Crystal record: LaYCo2Bi4 (P4/nmm)

This crystal was derived from LaCoSb2 (P4/nmm) by replacing Sb by Bi, then making a 2 + 2 superlattice of La and Y (001) planes.

How was it computed?
We optimised the atoms and lattice with plane-wave PBEsol in VASP, keeping the symmetry. We then ran EV93 (VASP) on the result. For comparison we relaxed it with the machine-learned potential MACE-MPA-0.

Computing times, on virtual CPUs of a shared Intel Xeon server
Method | k-points | One run
PBEsol (VASP) | 7×7×2 | not given
EV93 (VASP) | 7×7×2 | not given
MACE-MPA-0 | n/a | under 1 s on 1 CPU
PBEsol+DMFT (w2dynamics) | 8×8×2 | 29 min on 8 CPUs
One run is the wall time to compute the 16-atom cell from scratch, at fixed geometry with those k-points, plus any analysis of its bands, orbitals and charges, which differs between methods. DMFT's k-points and times are for primitive cells, which can have fewer atoms, and one run covers its bands and all the iterations of its loop.

EV93 is Engel and Vosko's GGA, whose exchange was fitted to atoms' potentials and not to energies. The density of states is a broadened average over interpolated bands, and can be 20% or more from the value at the Fermi level itself. Bulk LaYCo2Bi4 (2 + 2 superlattice) was computed with parallel spins. At its relaxed geometry under PBEsol, one antiparallel start ends about 60 meV per magnetic atom higher, and no other order was tried.

Where are the atoms?
The crystal is tetragonal (P4/nmm). Its primitive cell in fractional coordinates:
a, b, c = 4.494, 4.494, 19.051 Å; α, β, γ = 90°, 90°, 90°
Co 0 0 0.0088
Co 0 0 0.4912
Co 0.5 0.5 0.0088
Co 0.5 0.5 0.4912
Bi 0 0 0.25
Bi 0 0 0.75
Bi 0.5 0.5 0.25
Bi 0.5 0.5 0.75
Bi 0.5 0 0.4193
Bi 0.5 0 0.9361
Bi 0 0.5 0.0807
Bi 0 0.5 0.5639
Y 0.5 0 0.1162
Y 0 0.5 0.3838
La 0.5 0 0.6108
La 0 0.5 0.8892

What does the calculation predict?
Formation energy (eV/atom): PBEsol gives −0.439, MACE-MPA-0 gives −0.386
Spin moment per atom (μB): PBEsol gives 0.21, EV93 gives 0.23
Volume per atom (Å³): PBEsol gives 24.05, MACE-MPA-0 gives 25.09
Density of states within 0.4 eV of E_F (states/eV per atom): PBEsol gives 0.65, EV93 gives 0.59

It has no band gap in PBEsol. Dynamical mean-field theory (PBEsol+DMFT in w2dynamics; U = 7.3 eV and J = 0.88 eV on Co d; no 4f states) describes the paramagnet at 600 K. Such results depend on U and J. The paramagnet is a metal whose quasiparticles are damped, so its mass enhancement is rough. It has a mass enhancement of 2.4 and unscreened d moments of up to 0.8 μB.

What is known of its stability?
At 0 K, MACE-MPA-0 finds a vibration that is very soft or unstable.